Relaxed structures: MgHgSe2

Films of MgHgSe2 with (010) faces were cut to different thicknesses. Each has the bulk's composition, and bare surfaces. Indices refer to the conventional cell of the ordered crystal (Cm). On the cubic axes of the simpler crystal in which Mg and Hg aren't told apart, (010) is of the type {110}. The in-plane lattice was held at the bulk's, and all atoms relaxed.

MgHgSe2 (Cm), relaxed in HSE06 (VASP):
{"group": "Cm", "cell": {"a": 14.24, "b": 4.307, "c": 7.378, "beta": 100.25}, "sites": [["Hg", "2a", 0.0031, 0.5, 0.5029], ["Hg", "2a", 0.25, 0.5, 0.2402], ["Mg", "2a", 0.2527, 0, 0.7501], ["Mg", "2a", 0.5, 0.5, 0.9993], ["Se", "2a", 0.0587, 0.5, 0.1755], ["Se", "2a", 0.0693, 0, 0.6994], ["Se", "2a", 0.3122, 0, 0.44], ["Se", "2a", 0.3163, 0.5, 0.9228]]}

The (010) surface of MgHgSe2 (Cm), 4.3 Å film, relaxed in HSE06 (VASP):
16
Lattice="7.3774 0.0077 0 -2.5497 14.0095 0 0 0 15.1498" pbc="T T F"
Se 1.364 11.543 6.222
Se 1.349 0.998 6.329
Se 3.878 8.083 6.268
Se 6.197 4.536 6.383
Mg 5.88 6.884 7.224
Mg 3.385 10.373 7.189
Hg 0.992 13.931 7.239
Hg 0.984 3.399 7.304
Hg -0.291 10.404 7.846
Hg 2.267 6.926 7.911
Mg 4.605 13.889 7.926
Mg 4.66 3.369 7.961
Se 0.074 8.003 8.821
Se 4.922 11.541 8.767
Se 5.153 1.079 8.882
Se 2.639 4.539 8.928

The (010) surface of MgHgSe2 (Cm), 4.3 Å film, relaxed in PBEsol (Quantum ESPRESSO):
16
Lattice="7.3263 0.0001 0 -2.5465 13.9522 0 0 0 15.1498" pbc="T T F"
Se 3.847 8.048 6.216
Se 1.33 11.512 6.215
Se 1.365 1.002 6.332
Se 6.148 4.497 6.346
Mg 5.833 6.843 7.224
Mg 3.328 10.308 7.22
Hg 0.963 3.386 7.317
Hg 0.988 13.872 7.281
Hg -0.31 10.362 7.833
Mg 4.601 3.332 7.93
Hg 2.261 6.896 7.869
Mg 4.56 13.819 7.926
Se 0.091 7.978 8.818
Se 4.875 11.473 8.804
Se 5.12 1.072 8.934
Se 2.603 4.536 8.935

The (010) surface of MgHgSe2 (Cm), 4.3 Å film, relaxed in r2SCAN (VASP):
16
Lattice="7.3756 0.0064 0 -2.5516 14.0072 0 0 0 15.1498" pbc="T T F"
Se 3.885 8.09 6.249
Se 1.367 11.542 6.205
Se 1.348 0.994 6.33
Se 6.187 4.534 6.377
Mg 5.875 6.882 7.218
Mg 3.375 10.366 7.196
Hg 0.98 3.4 7.318
Hg 0.995 13.925 7.256
Hg -0.296 10.403 7.832
Hg 2.27 6.921 7.893
Mg 4.6 13.885 7.932
Mg 4.651 3.363 7.954
Se 0.072 7.997 8.82
Se 4.911 11.538 8.773
Se 5.161 1.087 8.901
Se 2.642 4.539 8.945

The (010) surface of MgHgSe2 (Cm), 6.4 Å film, relaxed in HSE06 (VASP):
24
Lattice="7.3774 0.0077 0 -2.5497 14.0095 0 0 0 17.2996" pbc="T T F"
Se 3.733 8.007 6.3
Se 1.229 11.371 6.299
Se 1.131 0.85 6.389
Se 5.973 4.473 6.41
Hg 0.867 3.371 6.934
Mg 5.933 6.934 6.88
Mg 3.502 10.435 6.874
Hg 0.902 13.875 6.912
Mg 0.106 0.082 8.65
Se 5.076 1.048 8.65
Mg 4.963 3.657 8.65
Se 2.542 4.52 8.65
Hg 2.763 7.241 8.65
Se 0.069 7.922 8.65
Hg 0.247 10.623 8.65
Se 4.953 11.504 8.65
Hg 0.867 3.371 10.366
Mg 5.933 6.934 10.42
Mg 3.502 10.435 10.425
Hg 0.902 13.875 10.387
Se 1.131 0.85 10.911
Se 5.973 4.473 10.889
Se 3.733 8.007 11
Se 1.229 11.371 11

The (010) surface of MgHgSe2 (Cm), 6.4 Å film, relaxed in PBEsol (Quantum ESPRESSO):
24
Lattice="7.3263 0.0001 0 -2.5465 13.9522 0 0 0 17.2996" pbc="T T F"
Se 3.67 7.952 6.271
Se 1.181 11.319 6.287
Se 1.124 0.855 6.378
Se 5.912 4.437 6.394
Mg 5.881 6.899 6.898
Mg 3.455 10.382 6.894
Hg 0.839 3.351 6.987
Hg 0.87 13.805 6.957
Mg 0.136 0.079 8.65
Se 5.055 1.036 8.65
Mg 4.93 3.644 8.65
Se 2.517 4.536 8.65
Hg 2.796 7.248 8.65
Se 0.097 7.894 8.65
Hg 0.284 10.58 8.65
Se 4.942 11.437 8.65
Hg 0.839 3.351 10.312
Hg 0.87 13.805 10.343
Mg 5.881 6.899 10.402
Mg 3.455 10.382 10.406
Se 1.124 0.855 10.921
Se 5.912 4.437 10.906
Se 3.67 7.952 11.028
Se 1.181 11.319 11.013

The (010) surface of MgHgSe2 (Cm), 6.4 Å film, relaxed in r2SCAN (VASP):
24
Lattice="7.3756 0.0064 0 -2.5516 14.0072 0 0 0 17.2996" pbc="T T F"
Se 3.736 8.011 6.275
Se 1.228 11.359 6.278
Se 1.118 0.843 6.389
Se 5.951 4.474 6.409
Mg 5.932 6.935 6.877
Mg 3.504 10.435 6.871
Hg 0.887 13.863 6.933
Hg 0.846 3.366 6.958
Mg 0.104 0.069 8.65
Se 5.086 1.055 8.65
Mg 4.952 3.657 8.65
Se 2.543 4.537 8.65
Hg 2.803 7.269 8.65
Se 0.073 7.91 8.65
Hg 0.293 10.622 8.65
Se 4.954 11.494 8.65
Hg 0.846 3.366 10.342
Mg 5.932 6.935 10.422
Mg 3.504 10.435 10.428
Hg 0.887 13.863 10.367
Se 1.118 0.843 10.911
Se 5.951 4.474 10.891
Se 3.736 8.011 11.025
Se 1.228 11.359 11.021

The (010) surface of MgHgSe2 (Cm), 8.6 Å film, relaxed in HSE06 (VASP):
32
Lattice="7.3774 0.0077 0 -2.5497 14.0095 0 0 0 19.4494" pbc="T T F"
Se 3.757 8.049 6.24
Se 1.196 0.83 6.346
Se 6.033 4.479 6.345
Se 1.219 11.441 6.272
Hg 0.864 3.308 7.024
Mg 5.848 6.886 7.031
Mg 3.362 10.387 7.078
Hg 0.945 13.914 7.108
Hg 2.518 7.042 8.3
Hg -0.036 10.591 8.392
Mg 0.09 0.073 8.519
Mg 4.968 3.592 8.474
Se 2.536 4.425 8.728
Se 0.004 7.918 8.746
Se 5.088 1.036 8.808
Se 4.838 11.512 8.786
Se 3.813 8.041 10.641
Se 1.279 0.913 10.703
Se 6.113 4.508 10.663
Se 1.261 11.43 10.721
Mg -1.185 7.078 10.93
Mg 3.693 10.597 10.975
Hg 3.793 0.037 11.15
Hg 1.239 3.586 11.057
Hg 2.22 6.909 12.341
Mg 4.637 3.382 12.372
Hg -0.411 10.313 12.425
Mg 4.573 13.891 12.419
Se -0.079 7.835 13.104
Se 4.758 11.484 13.105
Se 5.032 1.044 13.209
Se 2.494 4.436 13.177

The (010) surface of MgHgSe2 (Cm), 8.6 Å film, relaxed in PBEsol (Quantum ESPRESSO):
32
Lattice="7.3263 0.0001 0 -2.5465 13.9522 0 0 0 19.4494" pbc="T T F"
Se 3.707 8.008 6.221
Se 1.216 0.841 6.325
Se 5.987 4.457 6.315
Se 1.176 11.401 6.272
Hg 0.834 3.286 7.066
Mg 5.779 6.849 7.092
Mg 3.284 10.313 7.154
Hg 0.926 13.845 7.169
Hg 2.51 6.997 8.287
Mg 4.936 3.567 8.447
Hg -0.053 10.55 8.393
Mg 0.118 0.08 8.499
Se 2.508 4.405 8.749
Se 0.027 7.899 8.772
Se 4.799 11.465 8.821
Se 5.066 1.023 8.851
Se 6.072 4.489 10.629
Se 3.793 7.999 10.599
Se 1.3 0.923 10.677
Se 1.234 11.381 10.701
Mg -1.155 7.057 10.95
Mg 3.663 10.543 11.002
Hg 1.22 3.574 11.056
Hg 3.784 0.021 11.162
Mg 4.558 3.337 12.295
Hg 2.199 6.868 12.281
Hg -0.44 10.262 12.383
Mg 4.506 13.825 12.358
Se -0.057 7.817 13.124
Se 4.714 11.434 13.134
Se 4.981 1.032 13.229
Se 2.449 4.425 13.177

The (010) surface of MgHgSe2 (Cm), 8.6 Å film, relaxed in r2SCAN (VASP):
32
Lattice="7.3756 0.0064 0 -2.5516 14.0072 0 0 0 19.4494" pbc="T T F"
Se 3.769 8.062 6.215
Se 1.195 0.818 6.344
Se 6.02 4.485 6.344
Se 1.214 11.445 6.25
Hg 0.844 3.293 7.049
Mg 5.846 6.891 7.035
Mg 3.345 10.383 7.083
Hg 0.943 13.912 7.149
Hg 2.53 7.027 8.266
Hg -0.043 10.59 8.371
Mg 0.096 0.069 8.521
Mg 4.967 3.592 8.475
Se 2.537 4.419 8.741
Se 5.105 1.045 8.83
Se 0.011 7.911 8.751
Se 4.824 11.511 8.786
Se 3.829 8.049 10.62
Se 1.287 0.908 10.698
Se 6.1 4.508 10.663
Se 1.261 11.423 10.709
Mg -1.18 7.072 10.928
Mg 3.691 10.596 10.975
Hg 1.232 3.587 11.078
Hg 3.805 0.023 11.183
Hg 2.218 6.908 12.3
Mg 4.62 3.379 12.367
Hg -0.432 10.296 12.4
Mg 4.57 13.895 12.414
Se -0.081 7.822 13.105
Se 4.744 11.488 13.105
Se 5.045 1.058 13.234
Se 2.49 4.441 13.199

The (010) surface of MgHgSe2 (Cm), 10.7 Å film, relaxed in HSE06 (VASP):
40
Lattice="7.3774 0.0077 0 -2.5497 14.0095 0 0 0 21.5992" pbc="T T F"
Se 3.7 8 6.271
Se 1.189 11.376 6.27
Se 1.12 0.806 6.374
Se 5.946 4.447 6.403
Hg 0.803 3.297 6.975
Mg 5.836 6.882 6.971
Mg 3.389 10.381 6.984
Hg 0.885 13.857 6.988
Hg 2.591 7.13 8.491
Hg 0.055 10.577 8.506
Mg 0.083 0.054 8.603
Mg 4.933 3.607 8.596
Se 2.504 4.45 8.634
Se 5.065 1.027 8.657
Se -0.003 7.897 8.681
Se 4.875 11.493 8.684
Hg 3.754 0.064 10.8
Se 1.204 0.896 10.8
Hg 1.186 3.611 10.8
Se 6.027 4.493 10.8
Mg -1.202 7.077 10.8
Se 3.755 8.004 10.8
Mg 3.729 10.587 10.8
Se 1.263 11.399 10.8
Se 5.065 1.027 12.942
Se -0.003 7.897 12.918
Se 4.875 11.493 12.915
Mg 0.083 0.054 12.996
Mg 4.933 3.607 13.003
Se 2.504 4.45 12.965
Hg 2.591 7.13 13.109
Hg 0.055 10.577 13.093
Hg 0.803 3.297 14.624
Mg 5.836 6.882 14.628
Mg 3.389 10.381 14.615
Hg 0.885 13.857 14.612
Se 1.12 0.806 15.225
Se 5.946 4.447 15.196
Se 3.7 8 15.328
Se 1.189 11.376 15.329

The (010) surface of MgHgSe2 (Cm), 10.7 Å film, relaxed in PBEsol (Quantum ESPRESSO):
40
Lattice="7.3263 0.0001 0 -2.5465 13.9522 0 0 0 21.5992" pbc="T T F"
Se 3.637 7.946 6.248
Se 1.144 11.336 6.263
Se 1.121 0.809 6.367
Se 5.878 4.412 6.39
Hg 0.759 3.27 7.027
Mg 5.77 6.844 7.009
Mg 3.325 10.315 7.026
Hg 0.859 13.793 7.046
Hg 2.603 7.099 8.497
Hg 0.072 10.536 8.512
Mg 0.11 0.054 8.603
Mg 4.891 3.59 8.599
Se 2.465 4.439 8.647
Se 5.043 1.016 8.68
Se 0.022 7.874 8.685
Se 4.853 11.433 8.688
Hg 3.728 0.056 10.8
Se 1.207 0.905 10.8
Hg 1.16 3.6 10.8
Se 5.971 4.475 10.8
Mg -1.174 7.06 10.8
Se 3.725 7.962 10.8
Mg 3.708 10.547 10.8
Se 1.238 11.351 10.8
Se 5.043 1.016 12.919
Se 0.022 7.874 12.914
Se 4.853 11.433 12.912
Mg 0.11 0.054 12.996
Mg 4.891 3.59 13
Se 2.465 4.439 12.952
Hg 2.603 7.099 13.103
Hg 0.072 10.536 13.087
Hg 0.759 3.27 14.572
Mg 5.77 6.844 14.59
Mg 3.325 10.315 14.573
Hg 0.859 13.793 14.554
Se 1.121 0.809 15.233
Se 5.878 4.412 15.209
Se 1.144 11.336 15.336
Se 3.637 7.946 15.351

The (010) surface of MgHgSe2 (Cm), 10.7 Å film, relaxed in r2SCAN (VASP):
40
Lattice="7.3756 0.0064 0 -2.5516 14.0072 0 0 0 21.5992" pbc="T T F"
Se 3.704 8.007 6.244
Se 1.186 11.376 6.248
Se 1.117 0.789 6.375
Se 5.923 4.449 6.401
Hg 0.771 3.277 6.993
Mg 5.831 6.885 6.966
Mg 3.38 10.378 6.982
Hg 0.886 13.853 7.023
Hg 2.615 7.136 8.482
Hg 0.068 10.576 8.494
Mg 0.089 0.045 8.607
Mg 4.924 3.612 8.599
Se 2.499 4.45 8.63
Se 5.084 1.04 8.669
Se 0 7.887 8.677
Se 4.866 11.487 8.681
Hg 3.746 0.057 10.8
Se 1.198 0.893 10.8
Hg 1.175 3.622 10.8
Se 6.007 4.499 10.8
Mg -1.19 7.078 10.8
Se 3.768 8.009 10.8
Mg 3.736 10.586 10.8
Se 1.267 11.387 10.8
Se 5.084 1.04 12.93
Se 0 7.887 12.922
Se 4.866 11.487 12.918
Mg 0.089 0.045 12.993
Mg 4.924 3.612 13
Se 2.499 4.45 12.97
Hg 2.615 7.136 13.117
Hg 0.068 10.576 13.105
Hg 0.771 3.277 14.607
Mg 5.831 6.885 14.633
Mg 3.38 10.378 14.618
Hg 0.886 13.853 14.576
Se 1.117 0.789 15.224
Se 5.923 4.449 15.198
Se 3.704 8.007 15.355
Se 1.186 11.376 15.352
